Crystal record: MoCrRuB2 (Pnnm)

The starting structure is that of Mo2RuB2 (Pnnm), with the Mo on one of its sites replaced by Cr.

VASP relaxed the atoms and the lattice in PBE, with PBE PAW potentials (B, Cr_pv, Mo_pv, Ru_pv), a 520 eV cutoff, Gaussian smearing of 0.1 eV and 4×3×9 k-points along the computed cell's own vectors. The spins are collinear and spin–orbit coupling is left out, so no moment has an orbital part. An atom's moment is the part within a sphere round it, so the atoms' moments needn't add up to the cell's.

Computing times, on virtual CPUs of a shared Intel Xeon server
Method | k-points | Work | Runs | Total CPU time
PBE (VASP) | 4×3×9 | 1 cell of 20 atoms, relaxed | 5 | 3.8 h
A total includes any relaxation, mostly from another method's geometry, and further runs for band edges, spin states, other properties or references, whose cells and meshes can differ.

The PBE formation energy is against the pure elements, each relaxed by the same method, and has no fitted corrections. In a test on known compounds, such values lay typically 0.05 eV per atom from measured enthalpies, and over 0.18 in one case of ten. It doesn't show whether the crystal is stable against other compounds.

Net spin moment of the 20-atom cell: PBE gives 0.00 μB
Formation energy: PBE gives −0.360 eV/atom
Volume: PBE gives 10.41 Å³ per atom

In PBE the state given has no atom with a moment of 0.1 μB or more, and no gap or one of under 0.1 eV. Its spins started with sizes of 3 μB on Cr. The crystal was first relaxed from a start with parallel spins, and two other patterns of signs were then tried at that geometry. Both ended with much the same moments as the first. An order that wasn't tried may lie lower. The relaxation kept the symmetry of the atoms and their starting spins. Any distortions of under 0.02 Å were then averaged out.

The crystal is orthorhombic (Pnnm). Its 20-atom cell in JSON:
{"lattice_angstrom": [[7.3817, 0.0, 0.0], [0.0, 9.4078, 0.0], [0.0, 0.0, 2.9982]], "species": ["B", "B", "B", "B", "B", "B", "B", "B", "Cr", "Cr", "Cr", "Cr", "Mo", "Mo", "Mo", "Mo", "Ru", "Ru", "Ru", "Ru"], "fractional": [[0.1203, 0.4596, 0.5], [0.8797, 0.5404, 0.5], [0.3797, 0.9596, 0.0], [0.6203, 0.0404, 0.0], [0.1329, 0.269, 0.5], [0.8671, 0.731, 0.5], [0.3671, 0.769, 0.0], [0.6329, 0.231, 0.0], [0.8006, 0.1299, 0.5], [0.1994, 0.8701, 0.5], [0.6994, 0.6299, 0.0], [0.3006, 0.3701, 0.0], [0.5798, 0.8573, 0.5], [0.4202, 0.1427, 0.5], [0.9202, 0.3573, 0.0], [0.0798, 0.6427, 0.0], [0.6151, 0.3954, 0.5], [0.3849, 0.6046, 0.5], [0.8849, 0.8954, 0.0], [0.1151, 0.1046, 0.0]]}

Spin moments in μB, in the same order of atoms:
PBE: 0.00 0.00 0.00 0.00 0.00 0.00 0.00 0.00 0.00 0.00 0.00 0.00 0.00 0.00 0.00 0.00 0.00 0.00 0.00 0.00